Relaxed structures: Ga2Al4AsSb5

In Ga2Al4AsSb5, one Al atom in 16 (site 2 of 4) was replaced by Mg, Si or Pb. All runs used one cell of 48 atoms, in which the atoms and the lattice relaxed.

Ga2Al4AsSb5 (P3m1), relaxed in r2SCAN+rVV10:
{"group": "P3m1", "cell": {"a": 4.288, "c": 20.972}, "sites": [["Al", "1a", 0, 0, 0.002], ["Al", "1a", 0, 0, 0.4922], ["Al", "1c", "2/3", "1/3", 0.3413], ["Al", "1c", "2/3", "1/3", 0.8311], ["As", "1c", "2/3", "1/3", 0.4589], ["Ga", "1b", "1/3", "2/3", 0.1717], ["Ga", "1b", "1/3", "2/3", 0.6618], ["Sb", "1a", 0, 0, 0.1288], ["Sb", "1a", 0, 0, 0.6191], ["Sb", "1b", "1/3", "2/3", 0.2975], ["Sb", "1b", "1/3", "2/3", 0.7876], ["Sb", "1c", "2/3", "1/3", 0.9581]]}

Mg substituting for Al (site 2 of 4) in Ga2Al4AsSb5 (P3m1), 1 in 16, spin-polarized, relaxed in r2SCAN:
{"group": "P3m1", "cell": {"a": 8.598, "c": 21.183}, "sites": [["Al", "1a", 0, 0, 0.6587], ["Al", "1b", "1/3", "2/3", 0.5094], ["Al", "1b", "1/3", "2/3", 0.9987], ["Al", "3d", 0.0007, 0.5003, 0.6584], ["Al", "3d", 0.0029, 0.5015, 0.1697], ["Al", "3d", 0.3334, 0.1667, 0.508], ["Al", "3d", 0.3348, 0.1674, 0.9962], ["As", "1a", 0, 0, 0.5418], ["As", "3d", 0.5, 0.0001, 0.5419], ["Ga", "1c", "2/3", "1/3", 0.3378], ["Ga", "1c", "2/3", "1/3", 0.8249], ["Ga", "3d", 0.1666, 0.3333, 0.8281], ["Ga", "3d", 0.1681, 0.3361, 0.3388], ["Mg", "1a", 0, 0, 0.1636], ["Sb", "1a", 0, 0, 0.0346], ["Sb", "1b", "1/3", "2/3", 0.3842], ["Sb", "1b", "1/3", "2/3", 0.872], ["Sb", "1c", "2/3", "1/3", 0.2125], ["Sb", "1c", "2/3", "1/3", 0.7008], ["Sb", "3d", 0.1667, 0.3335, 0.7028], ["Sb", "3d", 0.1689, 0.3377, 0.2152], ["Sb", "3d", 0.3334, 0.1667, 0.3817], ["Sb", "3d", 0.3367, 0.1683, 0.8701], ["Sb", "3d", 0.5003, 0.0006, 0.0426]]}

Mg substituting for Al (site 2 of 4) in Ga2Al4AsSb5 (P3m1), 1 in 16, spin-polarized, relaxed in PBEsol:
{"group": "P3m1", "cell": {"a": 8.571, "c": 21.118}, "sites": [["Al", "1a", 0, 0, 0.6586], ["Al", "1b", "1/3", "2/3", 0.5093], ["Al", "1b", "1/3", "2/3", 0.9988], ["Al", "3d", 0.0012, 0.5006, 0.6582], ["Al", "3d", 0.0037, 0.5018, 0.1702], ["Al", "3d", 0.3334, 0.1667, 0.5081], ["Al", "3d", 0.3361, 0.1681, 0.9962], ["As", "1a", 0, 0, 0.5415], ["As", "3d", 0.0001, 0.5, 0.5414], ["Ga", "1c", "2/3", "1/3", 0.3378], ["Ga", "1c", "2/3", "1/3", 0.8242], ["Ga", "3d", 0.1666, 0.3331, 0.8283], ["Ga", "3d", 0.168, 0.3359, 0.339], ["Mg", "1a", 0, 0, 0.1623], ["Sb", "1a", 0, 0, 0.0333], ["Sb", "1b", "1/3", "2/3", 0.3841], ["Sb", "1b", "1/3", "2/3", 0.8721], ["Sb", "1c", "2/3", "1/3", 0.2126], ["Sb", "1c", "2/3", "1/3", 0.7003], ["Sb", "3d", 0.1667, 0.3334, 0.7031], ["Sb", "3d", 0.1679, 0.3358, 0.2154], ["Sb", "3d", 0.3335, 0.1667, 0.3818], ["Sb", "3d", 0.3374, 0.1687, 0.8701], ["Sb", "3d", 0.5002, 0.0005, 0.0431]]}

Mg substituting for Al (site 2 of 4) in Ga2Al4AsSb5 (P3m1), 1 in 16, spin-polarized, relaxed in r2SCAN+rVV10:
{"group": "P3m1", "cell": {"a": 8.567, "c": 21.114}, "sites": [["Al", "1a", 0, 0, 0.6587], ["Al", "1b", "1/3", "2/3", 0.5094], ["Al", "1b", "1/3", "2/3", 0.9986], ["Al", "3d", 0.0008, 0.5004, 0.6584], ["Al", "3d", 0.003, 0.5015, 0.1698], ["Al", "3d", 0.3335, 0.1667, 0.5081], ["Al", "3d", 0.3352, 0.1676, 0.9961], ["As", "1a", 0, 0, 0.5417], ["As", "3d", 0.5, 0, 0.5417], ["Ga", "1c", "2/3", "1/3", 0.3378], ["Ga", "1c", "2/3", "1/3", 0.8247], ["Ga", "3d", 0.1666, 0.3332, 0.8282], ["Ga", "3d", 0.168, 0.336, 0.3389], ["Mg", "1a", 0, 0, 0.1631], ["Sb", "1a", 0, 0, 0.0342], ["Sb", "1b", "1/3", "2/3", 0.3842], ["Sb", "1b", "1/3", "2/3", 0.8719], ["Sb", "1c", "2/3", "1/3", 0.2127], ["Sb", "1c", "2/3", "1/3", 0.7007], ["Sb", "3d", 0.1667, 0.3335, 0.703], ["Sb", "3d", 0.1686, 0.3372, 0.2153], ["Sb", "3d", 0.3334, 0.1667, 0.3818], ["Sb", "3d", 0.3369, 0.1685, 0.87], ["Sb", "3d", 0.5003, 0.0006, 0.0427]]}

Si substituting for Al (site 2 of 4) in Ga2Al4AsSb5 (P3m1), 1 in 16, relaxed in r2SCAN:
{"group": "P3m1", "cell": {"a": 8.622, "c": 21.006}, "sites": [["Al", "1a", 0, 0, 0.6583], ["Al", "1b", "1/3", "2/3", 0.5078], ["Al", "1b", "1/3", "2/3", 0.9968], ["Al", "3d", 0.3331, 0.1666, 0.5093], ["Al", "3d", 0.3334, 0.1667, 0.9983], ["Al", "3d", 0.5002, 0.0003, 0.6585], ["Al", "3d", 0.5017, 0.0034, 0.1674], ["As", "1a", 0, 0, 0.5409], ["As", "3d", 0.0004, 0.5002, 0.5409], ["Ga", "1c", "2/3", "1/3", 0.3394], ["Ga", "1c", "2/3", "1/3", 0.8292], ["Ga", "3d", 0.1654, 0.3309, 0.3393], ["Ga", "3d", 0.1666, 0.3331, 0.8278], ["Sb", "1a", 0, 0, 0.0447], ["Sb", "1b", "1/3", "2/3", 0.3794], ["Sb", "1b", "1/3", "2/3", 0.8703], ["Sb", "1c", "2/3", "1/3", 0.2128], ["Sb", "1c", "2/3", "1/3", 0.7026], ["Sb", "3d", 0.0006, 0.5003, 0.041], ["Sb", "3d", 0.1665, 0.3329, 0.2117], ["Sb", "3d", 0.1666, 0.3332, 0.7019], ["Sb", "3d", 0.3314, 0.1657, 0.8715], ["Sb", "3d", 0.3338, 0.1669, 0.3816], ["Si", "1a", 0, 0, 0.1704]]}

Si substituting for Al (site 2 of 4) in Ga2Al4AsSb5 (P3m1), 1 in 16, relaxed in PBEsol:
{"group": "P3m1", "cell": {"a": 8.594, "c": 20.94}, "sites": [["Al", "1a", 0, 0, 0.6583], ["Al", "1b", "1/3", "2/3", 0.5077], ["Al", "1b", "1/3", "2/3", 0.9964], ["Al", "3d", 0.3329, 0.1664, 0.5099], ["Al", "3d", 0.3335, 0.1668, 0.9981], ["Al", "3d", 0.5002, 0.0004, 0.6583], ["Al", "3d", 0.5021, 0.0042, 0.1672], ["As", "1a", 0, 0, 0.5406], ["As", "3d", 0.0007, 0.5004, 0.5404], ["Ga", "1c", "2/3", "1/3", 0.3401], ["Ga", "1c", "2/3", "1/3", 0.8294], ["Ga", "3d", 0.1651, 0.3302, 0.3396], ["Ga", "3d", 0.1667, 0.3333, 0.8275], ["Sb", "1a", 0, 0, 0.045], ["Sb", "1b", "1/3", "2/3", 0.3791], ["Sb", "1b", "1/3", "2/3", 0.8699], ["Sb", "1c", "2/3", "1/3", 0.2135], ["Sb", "1c", "2/3", "1/3", 0.7029], ["Sb", "3d", 0.0008, 0.5004, 0.0409], ["Sb", "3d", 0.1659, 0.3318, 0.2119], ["Sb", "3d", 0.1667, 0.3334, 0.7018], ["Sb", "3d", 0.3311, 0.1655, 0.8712], ["Sb", "3d", 0.3338, 0.1669, 0.3822], ["Si", "1a", 0, 0, 0.1701]]}

Si substituting for Al (site 2 of 4) in Ga2Al4AsSb5 (P3m1), 1 in 16, relaxed in r2SCAN+rVV10:
{"group": "P3m1", "cell": {"a": 8.587, "c": 20.932}, "sites": [["Al", "1a", 0, 0, 0.6584], ["Al", "1b", "1/3", "2/3", 0.5079], ["Al", "1b", "1/3", "2/3", 0.9967], ["Al", "3d", 0.3329, 0.1665, 0.5096], ["Al", "3d", 0.3333, 0.1666, 0.9982], ["Al", "3d", 0.5002, 0.0005, 0.6584], ["Al", "3d", 0.5018, 0.0036, 0.1673], ["As", "1a", 0, 0, 0.5408], ["As", "3d", 0.0005, 0.5002, 0.5407], ["Ga", "1c", "2/3", "1/3", 0.3395], ["Ga", "1c", "2/3", "1/3", 0.8292], ["Ga", "3d", 0.1654, 0.3308, 0.3392], ["Ga", "3d", 0.1666, 0.3332, 0.8276], ["Sb", "1a", 0, 0, 0.0449], ["Sb", "1b", "1/3", "2/3", 0.3794], ["Sb", "1b", "1/3", "2/3", 0.8701], ["Sb", "1c", "2/3", "1/3", 0.2131], ["Sb", "1c", "2/3", "1/3", 0.7028], ["Sb", "3d", 0.0006, 0.5003, 0.041], ["Sb", "3d", 0.1664, 0.3329, 0.2118], ["Sb", "3d", 0.1667, 0.3333, 0.7019], ["Sb", "3d", 0.3313, 0.1657, 0.8713], ["Sb", "3d", 0.3336, 0.1668, 0.3818], ["Si", "1a", 0, 0, 0.1704]]}

Si substituting for Al (site 2 of 4) in Ga2Al4AsSb5 (P3m1), 1 in 16, relaxed in HSE06:
{"group": "P3m1", "cell": {"a": 8.606, "c": 21.031}, "sites": [["Al", "1a", 0, 0, 0.6585], ["Al", "1b", "1/3", "2/3", 0.5083], ["Al", "1b", "1/3", "2/3", 0.9974], ["Al", "3d", 0.3328, 0.1664, 0.9986], ["Al", "3d", 0.3335, 0.1667, 0.5088], ["Al", "3d", 0.5002, 0.0005, 0.6587], ["Al", "3d", 0.501, 0.002, 0.1675], ["As", "1a", 0, 0, 0.541], ["As", "3d", 0.5001, 0.0001, 0.5411], ["Ga", "1c", "2/3", "1/3", 0.3383], ["Ga", "1c", "2/3", "1/3", 0.8292], ["Ga", "3d", 0.1662, 0.3324, 0.3382], ["Ga", "3d", 0.1665, 0.3331, 0.8282], ["Sb", "1a", 0, 0, 0.0442], ["Sb", "1b", "1/3", "2/3", 0.3805], ["Sb", "1b", "1/3", "2/3", 0.8709], ["Sb", "1c", "2/3", "1/3", 0.212], ["Sb", "1c", "2/3", "1/3", 0.7029], ["Sb", "3d", 0.0004, 0.5002, 0.0412], ["Sb", "3d", 0.1666, 0.3333, 0.7022], ["Sb", "3d", 0.1679, 0.3358, 0.2114], ["Sb", "3d", 0.332, 0.166, 0.8719], ["Sb", "3d", 0.3335, 0.1667, 0.3813], ["Si", "1a", 0, 0, 0.1702]]}

Pb substituting for Al (site 2 of 4) in Ga2Al4AsSb5 (P3m1), 1 in 16, spin-polarized, relaxed in r2SCAN:
{"group": "P3m1", "cell": {"a": 8.647, "c": 21.178}, "sites": [["Al", "1a", 0, 0, 0.659], ["Al", "1b", "1/3", "2/3", 0.5114], ["Al", "1b", "1/3", "2/3", 0.9972], ["Al", "3d", 0.0007, 0.5004, 0.6587], ["Al", "3d", 0.3335, 0.1668, 0.5097], ["Al", "3d", 0.3409, 0.1705, 0.9944], ["Al", "3d", 0.501, 0.0021, 0.1685], ["As", "1a", 0, 0, 0.5419], ["As", "3d", 0.5001, 0.0001, 0.5421], ["Ga", "1c", "2/3", "1/3", 0.3393], ["Ga", "1c", "2/3", "1/3", 0.8239], ["Ga", "3d", 0.1667, 0.3334, 0.8278], ["Ga", "3d", 0.1678, 0.3357, 0.3422], ["Pb", "1a", 0, 0, 0.1647], ["Sb", "1a", 0, 0, 0.0252], ["Sb", "1b", "1/3", "2/3", 0.3859], ["Sb", "1b", "1/3", "2/3", 0.8708], ["Sb", "1c", "2/3", "1/3", 0.2131], ["Sb", "1c", "2/3", "1/3", 0.6998], ["Sb", "3d", 0.0004, 0.5002, 0.0417], ["Sb", "3d", 0.1667, 0.3335, 0.7023], ["Sb", "3d", 0.1781, 0.3562, 0.2172], ["Sb", "3d", 0.3342, 0.1671, 0.3826], ["Sb", "3d", 0.337, 0.1685, 0.8686]]}

Pb substituting for Al (site 2 of 4) in Ga2Al4AsSb5 (P3m1), 1 in 16, spin-polarized, relaxed in PBEsol:
{"group": "P3m1", "cell": {"a": 8.621, "c": 21.097}, "sites": [["Al", "1a", 0, 0, 0.659], ["Al", "1b", "1/3", "2/3", 0.5114], ["Al", "1b", "1/3", "2/3", 0.997], ["Al", "3d", 0.001, 0.5005, 0.6586], ["Al", "3d", 0.3335, 0.1668, 0.5099], ["Al", "3d", 0.3414, 0.1707, 0.9944], ["Al", "3d", 0.5013, 0.0026, 0.1685], ["As", "1a", 0, 0, 0.5416], ["As", "3d", 0.5001, 0.0001, 0.5416], ["Ga", "1c", "2/3", "1/3", 0.3396], ["Ga", "1c", "2/3", "1/3", 0.8237], ["Ga", "3d", 0.1666, 0.3333, 0.828], ["Ga", "3d", 0.1677, 0.3354, 0.3423], ["Pb", "1a", 0, 0, 0.1647], ["Sb", "1a", 0, 0, 0.0253], ["Sb", "1b", "1/3", "2/3", 0.3857], ["Sb", "1b", "1/3", "2/3", 0.8706], ["Sb", "1c", "2/3", "1/3", 0.2135], ["Sb", "1c", "2/3", "1/3", 0.6995], ["Sb", "3d", 0.0006, 0.5003, 0.0417], ["Sb", "3d", 0.1667, 0.3334, 0.7025], ["Sb", "3d", 0.1782, 0.3564, 0.2173], ["Sb", "3d", 0.3342, 0.1671, 0.3827], ["Sb", "3d", 0.3371, 0.1685, 0.8686]]}

Pb substituting for Al (site 2 of 4) in Ga2Al4AsSb5 (P3m1), 1 in 16, spin-polarized, relaxed in r2SCAN+rVV10:
{"group": "P3m1", "cell": {"a": 8.615, "c": 21.099}, "sites": [["Al", "1a", 0, 0, 0.659], ["Al", "1b", "1/3", "2/3", 0.5114], ["Al", "1b", "1/3", "2/3", 0.9972], ["Al", "3d", 0.0009, 0.5005, 0.6586], ["Al", "3d", 0.3335, 0.1668, 0.5097], ["Al", "3d", 0.3414, 0.1707, 0.9944], ["Al", "3d", 0.5011, 0.0022, 0.1686], ["As", "1a", 0, 0, 0.5417], ["As", "3d", 0.5, 0.0001, 0.5419], ["Ga", "1c", "2/3", "1/3", 0.3394], ["Ga", "1c", "2/3", "1/3", 0.8237], ["Ga", "3d", 0.1667, 0.3334, 0.8279], ["Ga", "3d", 0.1677, 0.3355, 0.3423], ["Pb", "1a", 0, 0, 0.1644], ["Sb", "1a", 0, 0, 0.025], ["Sb", "1b", "1/3", "2/3", 0.3858], ["Sb", "1b", "1/3", "2/3", 0.8707], ["Sb", "1c", "2/3", "1/3", 0.2133], ["Sb", "1c", "2/3", "1/3", 0.6996], ["Sb", "3d", 0.0005, 0.5003, 0.0418], ["Sb", "3d", 0.1667, 0.3335, 0.7025], ["Sb", "3d", 0.1779, 0.3559, 0.2173], ["Sb", "3d", 0.3342, 0.1671, 0.3826], ["Sb", "3d", 0.3372, 0.1686, 0.8686]]}
